Relaxed structures: Cu2In

One point defect at a time was put into Cu2In: Cu vacancy; Cu-on-In antisite; O interstitial. The perfect cell has 36 atoms. Its lattice was held, and the atoms relaxed.

Cu2In (Cmcm), relaxed in r2SCAN:
{"group": "Cmcm", "cell": {"a": 8.839, "b": 4.74, "c": 4.293}, "sites": [["Cu", "8g", 0.194, 0.1599, 0.75], ["In", "4c", 0, 0.2792, 0.25]]}

Cu2In (Cmcm), relaxed in PBEsol:
{"group": "Cmcm", "cell": {"a": 8.773, "b": 4.713, "c": 4.273}, "sites": [["Cu", "8g", 0.193, 0.1609, 0.75], ["In", "4c", 0, 0.281, 0.25]]}

A neutral Cu vacancy in Cu2In (Cmcm), 36-atom cell, relaxed in r2SCAN:
35
Lattice="0 0 8.5861 8.8387 0 0 -4.4194 7.1098 4.2931" pbc="T T T"
Cu 7.061 0.767 1.073
In 4.328 1.079 1.073
In 0.033 1.322 3.186
Cu 2.71 1.58 3.205
Cu 6.13 1.617 3.221
Cu -1.73 3.987 3.231
Cu 1.697 3.952 3.209
In 4.395 3.712 3.272
Cu 1.71 0.727 5.366
Cu 7.171 0.773 5.366
In 4.427 1.004 5.366
Cu 2.693 3.072 5.366
Cu 6.131 3.106 5.366
In -0.015 3.411 5.366
Cu 1.819 5.418 5.366
Cu -1.713 5.529 5.366
In 4.537 5.995 5.366
In 0.033 1.322 7.547
Cu 2.71 1.58 7.528
Cu 6.13 1.617 7.511
In 4.395 3.712 7.461
Cu -1.73 3.987 7.502
Cu 1.697 3.952 7.524
In 0.007 6.071 7.455
Cu -2.711 6.33 7.548
Cu 2.718 6.347 7.502
Cu 2.707 3.159 9.659
Cu 6.1 3.152 9.659
In -0.007 3.405 9.659
Cu -1.673 5.487 9.659
Cu 1.669 5.546 9.659
In 4.406 5.749 9.659
Cu -2.711 6.33 11.77
Cu 2.718 6.347 11.817
In 0.007 6.071 11.864

A neutral Cu vacancy in Cu2In (Cmcm), 36-atom cell, relaxed in PBEsol:
35
Lattice="0 0 8.5466 8.7728 0 0 -4.3864 7.0695 4.2733" pbc="T T T"
Cu 7.011 0.767 1.068
In 4.287 1.058 1.068
In 0.034 1.319 3.159
Cu 2.695 1.57 3.19
Cu 6.073 1.601 3.207
Cu 1.676 3.927 3.195
Cu -1.705 3.956 3.215
In 4.364 3.701 3.256
Cu 1.683 0.735 5.342
Cu 7.128 0.776 5.342
In 4.392 0.994 5.342
Cu 2.684 3.067 5.342
Cu 6.075 3.098 5.342
In -0.015 3.372 5.342
Cu 1.782 5.398 5.342
Cu -1.684 5.504 5.342
In 4.503 5.948 5.342
In 4.364 3.701 7.427
In 0.01 6.043 7.428
In 0.034 1.319 7.524
Cu 2.695 1.57 7.494
Cu 6.073 1.601 7.476
Cu 1.676 3.927 7.488
Cu -1.705 3.956 7.469
Cu -2.694 6.29 7.514
Cu 2.708 6.305 7.468
Cu 2.692 3.14 9.615
Cu 6.04 3.138 9.615
In -0.009 3.381 9.615
Cu -1.653 5.463 9.615
Cu 1.656 5.515 9.615
In 4.375 5.711 9.615
Cu -2.694 6.29 11.716
In 0.01 6.043 11.802
Cu 2.708 6.305 11.762

A neutral Cu-on-In antisite in Cu2In (Cmcm), 36-atom cell, relaxed in r2SCAN:
{"group": "Imm2", "cell": {"a": 8.586, "b": 8.839, "c": 14.22}, "sites": [["Cu", "2b", 0, 0.5, 0.9665], ["Cu", "4d", 0, 0.1864, 0.5914], ["Cu", "4d", 0, 0.1896, 0.2667], ["Cu", "4d", 0, 0.2206, 0.9203], ["Cu", "4d", 0, 0.2986, 0.7521], ["Cu", "4d", 0, 0.3026, 0.0935], ["Cu", "4d", 0, 0.3112, 0.4313], ["Cu", "8e", 0.2469, 0.3135, 0.9861], ["Cu", "8e", 0.2495, 0.3065, 0.3208], ["Cu", "8e", 0.25, 0.1895, 0.1551], ["In", "2a", 0, 0, 0.1237], ["In", "2a", 0, 0, 0.4401], ["In", "2a", 0, 0, 0.7838], ["In", "2b", 0, 0.5, 0.2833], ["In", "2b", 0, 0.5, 0.6089], ["In", "4c", 0.2173, 0.5, 0.8156], ["In", "4c", 0.2359, 0, 0.9687], ["In", "4c", 0.2438, 0.5, 0.1333]]}

A neutral Cu-on-In antisite in Cu2In (Cmcm), 36-atom cell, relaxed in PBEsol:
{"group": "Imm2", "cell": {"a": 8.547, "b": 8.773, "c": 14.139}, "sites": [["Cu", "2b", 0, 0.5, 0.2147], ["Cu", "4d", 0, 0.1861, 0.8416], ["Cu", "4d", 0, 0.1872, 0.5169], ["Cu", "4d", 0, 0.2182, 0.1715], ["Cu", "4d", 0, 0.2994, 0.0029], ["Cu", "4d", 0, 0.3049, 0.3442], ["Cu", "4d", 0, 0.3123, 0.6812], ["Cu", "8e", 0.247, 0.3144, 0.236], ["Cu", "8e", 0.2492, 0.3073, 0.5706], ["Cu", "8e", 0.2499, 0.1886, 0.4049], ["In", "2a", 0, 0, 0.0336], ["In", "2a", 0, 0, 0.3719], ["In", "2a", 0, 0, 0.6896], ["In", "2b", 0, 0.5, 0.5319], ["In", "2b", 0, 0.5, 0.8587], ["In", "4c", 0.2182, 0.5, 0.0656], ["In", "4c", 0.2366, 0, 0.219], ["In", "4c", 0.2451, 0.5, 0.3841]]}

A neutral O interstitial in Cu2In (Cmcm), 36-atom cell, relaxed in r2SCAN:
{"group": "Imm2", "cell": {"a": 8.586, "b": 8.839, "c": 14.22}, "sites": [["Cu", "4d", 0, 0.1947, 0.9247], ["Cu", "4d", 0, 0.202, 0.5934], ["Cu", "4d", 0, 0.2104, 0.2542], ["Cu", "4d", 0, 0.3008, 0.7574], ["Cu", "4d", 0, 0.3015, 0.0916], ["Cu", "4d", 0, 0.3106, 0.4281], ["Cu", "8e", 0.2484, 0.1921, 0.8198], ["Cu", "8e", 0.2496, 0.1903, 0.1534], ["Cu", "8e", 0.2498, 0.3056, 0.9862], ["In", "2a", 0, 0, 0.1127], ["In", "2a", 0, 0, 0.4644], ["In", "2a", 0, 0, 0.7784], ["In", "2b", 0, 0.5, 0.2819], ["In", "2b", 0, 0.5, 0.6121], ["In", "2b", 0, 0.5, 0.9539], ["In", "4c", 0.2379, 0.5, 0.8023], ["In", "4c", 0.2478, 0.5, 0.1342], ["In", "4c", 0.2482, 0, 0.967], ["O", "2a", 0, 0, 0.3154]]}

A neutral O interstitial in Cu2In (Cmcm), 36-atom cell, relaxed in PBEsol:
{"group": "Imm2", "cell": {"a": 8.547, "b": 8.773, "c": 14.139}, "sites": [["Cu", "4d", 0, 0.1936, 0.175], ["Cu", "4d", 0, 0.2008, 0.844], ["Cu", "4d", 0, 0.2103, 0.5041], ["Cu", "4d", 0, 0.3019, 0.0079], ["Cu", "4d", 0, 0.3026, 0.3416], ["Cu", "4d", 0, 0.3105, 0.6782], ["Cu", "8e", 0.2485, 0.1912, 0.0696], ["Cu", "8e", 0.2496, 0.1897, 0.4032], ["Cu", "8e", 0.2497, 0.3063, 0.236], ["In", "2a", 0, 0, 0.0278], ["In", "2a", 0, 0, 0.3629], ["In", "2a", 0, 0, 0.7139], ["In", "2b", 0, 0.5, 0.2031], ["In", "2b", 0, 0.5, 0.5317], ["In", "2b", 0, 0.5, 0.8617], ["In", "4c", 0.2365, 0.5, 0.053], ["In", "4c", 0.2476, 0.5, 0.3846], ["In", "4c", 0.2481, 0, 0.2176], ["O", "2a", 0, 0, 0.564]]}
